Crystal record: TbCo3Ga2 (P6/mmm)

The starting structure is Materials Project mp-644529.

Method
VASP relaxed the atoms and the lattice in PBE, with PBE PAW potentials (Co, Ga_d, Tb_3), a 520 eV cutoff, Gaussian smearing of 0.1 eV and 4×4×7 k-points along the computed cell's own vectors. The spins are collinear and spin–orbit coupling is left out, so no moment has an orbital part. An atom's moment is the part within a sphere round it, so the atoms' moments needn't add up to the cell's. In a test, such moments on V to Ni lay typically 0.2 to 0.4 μB from measured ordered moments. In a test, a search of spin orders like the one below ended with antiparallel spins for three in four known antiferromagnets, and with parallel ones for seven in eight ferromagnets.

Computing times, on virtual CPUs of a shared server
Method | k-points | Work | Runs | Total CPU time
PBE (VASP) | 4×4×7 | 1 cell of 18 atoms, relaxed | 4 | 1.9 h
A total includes any relaxation, mostly from another method's geometry, and further runs for band edges, spin states, other properties or references, whose cells and meshes can differ.

The 4f electrons of Tb are frozen in the core, as in Tb³⁺, so no computed moment includes theirs. By Hund's rules the free ion has 9 μB, from spin and orbit together, and a crystal's field can lower that. The PBE formation energy is against the pure elements, each relaxed by the same method, and has no fitted corrections. In a test on known compounds, such values lay typically 0.05 eV per atom from measured enthalpies, and over 0.18 in one case of ten. It doesn't show whether the crystal is stable against other compounds.

Results
Property | Method and value
Net spin moment of the 18-atom cell, without the 4f electrons of Tb | PBE gives 3.01 μB
Formation energy | PBE gives −0.367 eV/atom
Volume | PBE gives 14.91 Å³ per atom

In PBE the state given has parallel spins, and no gap or one of under 0.1 eV. Its spins started with sizes of 2.5 μB on Co. The crystal was first relaxed from a start with parallel spins, and one other pattern of signs was then tried at that geometry. The first state is the one given. The other had antiparallel spins that don't cancel, with a net moment of 1.05 μB for this cell, and lay 1 meV per atom of Co above it. So small a difference leaves the true order open. The relaxation kept the symmetry of the atoms and their starting spins. Any distortions of under 0.02 Å were then averaged out.

Structure
The crystal is hexagonal, P6/mmm (No. 191), with a = 8.984 Å, c = 3.838 Å. These and the sites are of the conventional cell, and the computed one has 18 atoms.

Element | Site | Position | Spin moment in PBE, without the 4f electrons of Tb (μB)
Co | 6l | 0.1823, 0.3647, 0 | 0.19
Co | 3f | 0, 1/2, 0 | 0.80
Ga | 6k | 0, 0.3170, 1/2 | −0.02
Tb | 2d | 1/3, 2/3, 1/2 | −0.08
Tb | 1a | 0, 0, 0 | −0.07

Experiment
The measured lattice constant a is 8.813 Å (Felner et al., 1989), while PBE gives 8.984 Å. The measured lattice constant c is 4.063 Å (Felner et al., 1989), while PBE gives 3.838 Å.